Relaxed structures: CoNi2

Films of CoNi2 with (0001) faces were cut to different thicknesses. Each has the bulk's composition, and bare surfaces. Indices refer to the conventional cell of the ordered crystal (P-3m1). On the cubic axes of the simpler crystal in which Co and Ni aren't told apart, (0001) is of the type {111}. The in-plane lattice was held at the bulk's, and all atoms relaxed.

CoNi2 (P-3m1), spin-polarized, relaxed in LDA (SIESTA):
{"group": "P-3m1", "cell": {"a": 2.417, "c": 5.935}, "sites": [["Co", "1a", 0, 0, 0], ["Ni", "2d", "1/3", "2/3", 0.3311]]}

The (0001) surface of CoNi2 (P-3m1), 6.0 Å film, spin-polarized, relaxed in PBEsol (VASP):
3
Lattice="2.4461 0 0 -1.2231 2.1184 0 0 0 16.9779" pbc="T T F"
Ni 1.223 0.706 6.527
Co 0 0 8.489
Ni 0 1.412 10.451

The (0001) surface of CoNi2 (P-3m1), 6.0 Å film, spin-polarized, relaxed in LDA (SIESTA):
3
Lattice="2.4174 0 0 -1.2087 2.0935 0 0 0 16.9779" pbc="T T F"
Ni 1.209 0.698 6.555
Co 0 0 8.489
Ni 0 1.396 10.423

The (0001) surface of CoNi2 (P-3m1), 12.0 Å film, spin-polarized, relaxed in PBEsol (VASP):
6
Lattice="2.4461 0 0 -1.2231 2.1184 0 0 0 22.9838" pbc="T T F"
Ni 1.223 0.706 6.522
Co 0 0 8.484
Ni 0 1.412 10.477
Ni 1.223 0.706 12.507
Co 0 0 14.5
Ni 0 1.412 16.462

The (0001) surface of CoNi2 (P-3m1), 12.0 Å film, spin-polarized, relaxed in LDA (SIESTA):
6
Lattice="2.4174 0 0 -1.2087 2.0935 0 0 0 22.9838" pbc="T T F"
Ni 1.209 0.698 6.594
Co 0 0 8.525
Ni 0 1.396 10.49
Ni 1.209 0.698 12.494
Co 0 0 14.459
Ni 0 1.396 16.39

The (0001) surface of CoNi2 (P-3m1), 18.0 Å film, spin-polarized, relaxed in PBEsol (VASP):
9
Lattice="2.4461 0 0 -1.2231 2.1184 0 0 0 28.9897" pbc="T T F"
Ni 1.223 0.706 6.522
Co 0 0 8.484
Ni 0 1.412 10.476
Ni 1.223 0.706 12.505
Co 0 0 14.495
Ni 0 1.412 16.485
Ni 1.223 0.706 18.514
Co 0 0 20.506
Ni 0 1.412 22.468

The (0001) surface of CoNi2 (P-3m1), 18.0 Å film, spin-polarized, relaxed in LDA (SIESTA):
9
Lattice="2.4174 0 0 -1.2087 2.0935 0 0 0 28.9897" pbc="T T F"
Ni 1.209 0.698 6.626
Co 0 0 8.559
Ni 0 1.396 10.523
Ni 1.209 0.698 12.529
Co 0 0 14.495
Ni 0 1.396 16.46
Ni 1.209 0.698 18.467
Co 0 0 20.431
Ni 0 1.396 22.364
